Computed properties of Bi2AsSe3 (P3m1)

Bi2AsSe3 was derived from Bi2SbTe3 (P3m1; itself made from BiTe by substitution) by replacing Te by Se, then replacing Sb by As.

We optimised the atoms and lattice with plane-wave PBE+D3(BJ) in VASP, keeping the symmetry.

Computing times, on virtual CPUs of a shared server
Method | k-points | One run
PBE+D3(BJ) (VASP) | 8×8×1 | 4 min on 1 CPU
One run is the wall time to compute the 12-atom cell from scratch, at fixed geometry with those k-points, plus any analysis of its bands, orbitals and charges, which differs between methods.

data_Bi2AsSe3
_symmetry_space_group_name_H-M 'P3m1'
_symmetry_Int_Tables_number 156
_cell_length_a 4.081
_cell_length_b 4.081
_cell_length_c 22.218
_cell_angle_alpha 90
_cell_angle_beta 90
_cell_angle_gamma 120
loop_
_atom_site_label
_atom_site_fract_x
_atom_site_fract_y
_atom_site_fract_z
As1 0 0 0.8777
As2 0.6667 0.3333 0.4648
Se1 0.6667 0.3333 0.9356
Se2 0.3333 0.6667 0.0448
Se3 0 0 0.3653
Se4 0 0 0.6435
Se5 0.3333 0.6667 0.8028
Se6 0.6667 0.3333 0.2047
Bi1 0.6667 0.3333 0.7184
Bi2 0.3333 0.6667 0.2927
Bi3 0 0 0.1175
Bi4 0.3333 0.6667 0.5322

Method | Formation energy (eV/atom) | Volume per atom (Å³)
PBE+D3(BJ) | −0.256 | 26.70